Relaxed structures: SnGe3Se3Te

In SnGe3Se3Te, a fraction x of the Se atoms was replaced by S. Every composition used one cell of 8 atoms with 3 of these sites, and the atoms and the lattice relaxed.

SnGe3Se2STe (Pm), relaxed in r2SCAN+rVV10:
{"group": "Pm", "cell": {"a": 4.752, "b": 3.901, "c": 10.955, "beta": 90.82}, "sites": [["Ge", "1a", 0.6345, 0, 0.3668], ["Ge", "1a", 0.8359, 0, 0.8985], ["Ge", "1b", 0.1228, 0.5, 0.1129], ["S", "1b", 0.5215, 0.5, 0.8616], ["Se", "1a", 0.4726, 0, 0.1434], ["Se", "1b", 0.9821, 0.5, 0.3385], ["Sn", "1b", 0.4367, 0.5, 0.6238], ["Te", "1a", 0.9938, 0, 0.6546]]}

SnGe3Se2STe (Pm), relaxed in rVV10:
{"group": "Pm", "cell": {"a": 4.818, "b": 4.004, "c": 11.188, "beta": 90.95}, "sites": [["Ge", "1a", 0.6439, 0, 0.3669], ["Ge", "1a", 0.8266, 0, 0.8986], ["Ge", "1b", 0.1307, 0.5, 0.1133], ["S", "1b", 0.5106, 0.5, 0.8619], ["Se", "1a", 0.4833, 0, 0.1416], ["Se", "1b", 0.9958, 0.5, 0.3404], ["Sn", "1b", 0.4253, 0.5, 0.6239], ["Te", "1a", 0.9838, 0, 0.6534]]}

SnGe3SeS2Te (Pm), relaxed in rVV10:
{"group": "Pm", "cell": {"a": 4.82, "b": 3.957, "c": 11.056, "beta": 90.54}, "sites": [["Ge", "1a", 0.6679, 0, 0.37], ["Ge", "1a", 0.8223, 0, 0.8991], ["Ge", "1b", 0.1214, 0.5, 0.1222], ["S", "1b", 0.5068, 0.5, 0.8585], ["S", "1b", 0.988, 0.5, 0.3374], ["Se", "1a", 0.4785, 0, 0.1453], ["Sn", "1b", 0.4278, 0.5, 0.6172], ["Te", "1a", 0.9873, 0, 0.6504]]}

SnGe3S3Te (Pm), relaxed in rVV10:
{"group": "Pm", "cell": {"a": 4.822, "b": 3.916, "c": 10.846, "beta": 90.91}, "sites": [["Ge", "1a", 0.6609, 0, 0.3617], ["Ge", "1a", 0.8213, 0, 0.908], ["Ge", "1b", 0.1497, 0.5, 0.1152], ["S", "1a", 0.4742, 0, 0.148], ["S", "1b", 0.5064, 0.5, 0.8639], ["S", "1b", 0.9843, 0.5, 0.332], ["Sn", "1b", 0.4212, 0.5, 0.6155], ["Te", "1a", 0.9821, 0, 0.6557]]}
